Relaxed structures: Sn2Si2Ge3

In Sn2Si2Ge3, one Si atom in 12 (site 2 of 4) was replaced by P or Sb. All runs used one cell of 42 atoms, in which the atoms and the lattice relaxed.

Sn2Si2Ge3 (Cm), relaxed in PBEsol:
{"group": "Cm", "cell": {"a": 7.177, "b": 4.143, "c": 23.811, "beta": 95.78}, "sites": [["Ge", "2a", 0.0687, 0, 0.2062], ["Ge", "2a", 0.2184, 0, 0.6549], ["Ge", "2a", 0.3167, 0, 0.9503], ["Ge", "2a", 0.3513, 0, 0.054], ["Ge", "2a", 0.3958, 0.5, 0.687], ["Ge", "2a", 0.4304, 0.5, 0.791], ["Si", "2a", 0.107, 0.5, 0.821], ["Si", "2a", 0.14, 0.5, 0.9201], ["Si", "2a", 0.1846, 0, 0.5536], ["Si", "2a", 0.2858, 0.5, 0.3572], ["Sn", "2a", 0.005, 0.5, 0.5152], ["Sn", "2a", 0.0318, 0, 0.0954], ["Sn", "2a", 0.2493, 0.5, 0.248], ["Sn", "2a", 0.4654, 0, 0.3961]]}

P substituting for Si (site 2 of 4) in Sn2Si2Ge3 (Cm), 1 in 12, relaxed in PBEsol:
42
Lattice="0 7.1957 -0.006 -6.218 3.5979 -0.003 0 -2.4186 23.6385" pbc="T T T"
Ge -2.074 1.196 1.187
Ge -4.145 4.795 1.193
Ge -6.217 8.391 1.181
Si -4.145 2.395 1.882
Si -0.004 2.4 1.882
Si -2.069 5.997 1.879
Si -4.145 2.392 4.231
Si -0.005 2.399 4.232
Si -2.068 5.997 4.229
Ge -6.208 3.603 4.913
Ge -2.082 3.603 4.913
Ge -4.145 7.184 4.908
Ge -0.005 -0.007 7.384
Ge -2.068 3.591 7.381
Ge -4.145 7.199 7.376
Ge -2.073 1.198 8.101
Ge -4.145 4.798 8.114
Ge 0 4.796 8.098
Si -2.073 1.194 10.489
P -4.145 4.792 10.519
Si 0 4.792 10.486
Sn -4.145 2.393 11.463
Sn -0.002 2.398 11.462
Sn -2.071 5.996 11.459
Sn -4.145 2.401 14.3
Sn -6.201 5.972 14.295
Sn -2.089 5.972 14.295
Si -0.012 -0.02 15.209
Si -2.06 3.578 15.206
Si -4.145 7.196 15.205
Sn -0.006 -0.025 17.805
Sn -2.067 3.573 17.802
Sn -4.145 7.18 17.8
Ge -2.073 1.181 18.78
Ge -4.145 4.778 18.758
Ge 0.001 4.779 18.777
Sn -2.074 1.175 21.411
Sn -4.145 4.77 21.395
Sn -6.217 8.371 21.405
Ge -4.145 2.379 22.371
Ge -6.215 5.973 22.36
Ge -2.075 5.973 22.36

P substituting for Si (site 2 of 4) in Sn2Si2Ge3 (Cm), 1 in 12, relaxed in r2SCAN:
42
Lattice="0 7.2119 -0.0056 -6.2323 3.6059 -0.0028 0 -2.4227 23.6983" pbc="T T T"
Ge -2.078 1.199 1.179
Ge -4.155 4.806 1.183
Ge -6.231 8.41 1.173
Si -4.155 2.401 1.885
Si -0.003 2.405 1.885
Si -2.074 6.011 1.882
Si -4.155 2.4 4.238
Si -0.003 2.405 4.238
Si -2.074 6.01 4.235
Ge -6.224 3.611 4.932
Ge -2.086 3.611 4.932
Ge -4.155 7.203 4.927
Ge -0.006 -0.006 7.404
Ge -2.071 3.599 7.401
Ge -4.155 7.218 7.397
Ge -2.078 1.201 8.129
Ge -4.155 4.809 8.134
Ge 0 4.807 8.126
Si -2.078 1.198 10.518
P -4.155 4.804 10.545
Si 0 4.804 10.515
Sn -4.155 2.396 11.491
Sn -0.005 2.405 11.49
Sn -2.073 6.011 11.487
Sn -4.155 2.405 14.341
Sn -6.217 5.986 14.336
Sn -2.093 5.986 14.336
Si -2.067 3.587 15.248
Si -4.155 7.21 15.247
Si -0.01 -0.018 15.25
Sn -0.005 -0.024 17.856
Sn -2.073 3.582 17.853
Sn -4.155 7.195 17.852
Ge -2.078 1.183 18.826
Ge -4.155 4.788 18.809
Ge 0 4.789 18.823
Sn -2.078 1.179 21.464
Sn -4.155 4.783 21.452
Sn -6.232 8.391 21.459
Ge -4.155 2.384 22.419
Ge -6.231 5.988 22.412
Ge -2.079 5.988 22.412

P substituting for Si (site 2 of 4) in Sn2Si2Ge3 (Cm), 1 in 12, relaxed in HSE06:
42
Lattice="0 7.1989 -0.0014 -6.2373 3.5995 -0.0007 0 -2.4044 23.5716" pbc="T T T"
Ge -2.08 1.197 1.165
Ge -4.158 4.799 1.173
Ge -6.236 8.396 1.164
Si -4.158 2.394 1.859
Si -0.004 2.399 1.859
Si -2.075 5.999 1.859
Si -4.158 2.393 4.21
Si -0.005 2.401 4.21
Si -2.074 6 4.21
Ge -6.228 3.604 4.904
Ge -2.088 3.604 4.904
Ge -4.158 7.187 4.903
Ge -0.007 -0.005 7.377
Ge -2.072 3.594 7.376
Ge -4.158 7.205 7.375
Ge -2.079 1.198 8.096
Ge -4.158 4.798 8.107
Ge 0 4.798 8.096
Si -2.08 1.197 10.483
P -4.158 4.797 10.517
Si 0 4.797 10.482
Sn -4.158 2.393 11.439
Sn -0.004 2.399 11.438
Sn -2.075 5.999 11.438
Sn -4.158 2.418 14.272
Sn -6.221 5.988 14.271
Sn -2.096 5.988 14.271
Si -0.011 -0.007 15.168
Si -2.068 3.592 15.167
Si -4.158 7.21 15.167
Sn -0.005 -0.007 17.767
Sn -2.074 3.592 17.767
Sn -4.158 7.2 17.766
Ge -2.08 1.195 18.718
Ge -4.158 4.794 18.7
Ge 0 4.794 18.717
Sn -4.158 4.795 21.344
Sn -2.08 1.197 21.356
Sn -6.236 8.396 21.355
Ge -4.158 2.398 22.282
Ge -6.236 5.995 22.275
Ge -2.081 5.995 22.275

Sb substituting for Si (site 2 of 4) in Sn2Si2Ge3 (Cm), 1 in 12, relaxed in PBEsol:
42
Lattice="0 7.2314 -0.0068 -6.2475 3.6157 -0.0034 0.0001 -2.433 23.7725" pbc="T T T"
Ge -2.081 1.204 1.184
Ge -4.165 4.818 1.173
Ge -0.001 4.82 1.181
Si -4.165 2.413 1.861
Si -6.244 6.026 1.858
Si -2.086 6.026 1.858
Si -4.165 2.413 4.21
Si -6.242 6.021 4.206
Si -2.088 6.021 4.206
Ge -0.008 -0.005 4.883
Ge -2.075 3.611 4.88
Ge -4.165 7.24 4.877
Ge -4.165 7.261 7.348
Ge -0.026 -0.016 7.354
Ge -2.057 3.6 7.351
Ge -4.165 4.823 7.946
Ge -2.082 1.206 8.129
Ge 0 4.822 8.126
Si -2.081 1.199 10.539
Si -0.001 4.814 10.536
Sb -4.165 4.814 10.592
Sn -4.165 2.215 11.622
Sn -0.165 2.504 11.624
Sn -1.917 6.119 11.62
Sn -2.076 6.01 14.448
Sn -4.165 2.382 14.452
Sn -0.006 2.394 14.452
Si -6.243 3.601 15.348
Si -2.087 3.601 15.348
Si -4.165 7.209 15.346
Sn -6.24 3.594 17.946
Sn -2.089 3.594 17.946
Sn -4.165 7.199 17.944
Ge -2.081 1.183 18.9
Ge -4.165 4.8 18.917
Ge 0 4.799 18.897
Sn -2.081 1.176 21.537
Sn -4.165 4.793 21.549
Sn -0.001 4.791 21.534
Ge -4.165 2.381 22.485
Ge -0.002 2.386 22.491
Ge -2.08 6.002 22.487

Sb substituting for Si (site 2 of 4) in Sn2Si2Ge3 (Cm), 1 in 12, relaxed in r2SCAN:
42
Lattice="0 7.2495 -0.0073 -6.2613 3.6247 -0.0037 0 -2.4409 23.8376" pbc="T T T"
Ge -2.086 1.207 1.174
Ge -4.174 4.83 1.164
Ge -0.001 4.832 1.17
Si -4.174 2.419 1.864
Si -6.258 6.041 1.861
Si -2.09 6.041 1.861
Si -4.174 2.42 4.217
Si -6.256 6.037 4.213
Si -2.092 6.037 4.213
Ge -0.008 -0.003 4.905
Ge -2.079 3.622 4.901
Ge -4.174 7.26 4.898
Ge -0.025 -0.014 7.376
Ge -2.062 3.611 7.373
Ge -4.174 7.28 7.369
Ge -4.174 4.838 7.974
Ge -2.087 1.211 8.158
Ge 0 4.836 8.154
Si -2.086 1.203 10.571
Sb -4.174 4.827 10.622
Si -0.001 4.828 10.568
Sn -1.923 6.136 11.648
Sn -4.174 2.223 11.652
Sn -0.164 2.511 11.652
Sn -4.174 2.383 14.496
Sn -0.007 2.397 14.495
Sn -2.08 6.021 14.491
Si -6.257 3.606 15.392
Si -2.092 3.606 15.392
Si -4.174 7.223 15.39
Sn -6.255 3.599 18
Sn -2.093 3.599 18
Sn -4.174 7.214 17.997
Ge -0.001 4.807 18.948
Ge -2.087 1.182 18.952
Ge -4.174 4.808 18.965
Sn -2.086 1.176 21.596
Sn -4.174 4.802 21.605
Sn -0.001 4.8 21.593
Ge -4.174 2.386 22.54
Ge -0.002 2.389 22.545
Ge -2.085 6.014 22.541

Sb substituting for Si (site 2 of 4) in Sn2Si2Ge3 (Cm), 1 in 12, relaxed in HSE06:
42
Lattice="0 7.2326 0.0038 -6.2633 3.6163 0.0019 0 -2.3985 23.7354" pbc="T T T"
Ge -2.087 1.208 1.157
Ge -4.176 4.822 1.153
Ge -0.001 4.824 1.159
Si -4.176 2.414 1.843
Si -6.261 6.028 1.844
Si -2.09 6.028 1.844
Si -4.176 2.416 4.194
Si -6.259 6.026 4.196
Si -2.092 6.026 4.196
Ge -0.007 -0.003 4.892
Ge -2.08 3.613 4.894
Ge -4.176 7.243 4.897
Ge -0.026 -0.013 7.367
Ge -2.062 3.603 7.369
Ge -4.176 7.264 7.372
Ge -4.176 4.823 7.96
Ge -2.088 1.207 8.137
Ge 0 4.823 8.139
Si -2.088 1.21 10.548
Sb -4.176 4.826 10.601
Si 0 4.826 10.55
Sn -4.176 2.229 11.617
Sn -0.161 2.508 11.618
Sn -1.927 6.124 11.619
Sn -4.176 2.411 14.444
Sn -0.007 2.423 14.445
Sn -2.081 6.039 14.447
Si -6.259 3.627 15.333
Si -2.092 3.627 15.333
Si -4.176 7.236 15.335
Sn -6.258 3.631 17.934
Sn -2.093 3.631 17.934
Sn -4.176 7.239 17.936
Ge -2.088 1.218 18.865
Ge -4.176 4.835 18.883
Ge 0 4.835 18.867
Sn -2.087 1.216 21.509
Sn -4.176 4.834 21.523
Sn -0.001 4.832 21.511
Ge -4.176 2.422 22.427
Ge -0.002 2.425 22.432
Ge -2.086 6.041 22.434
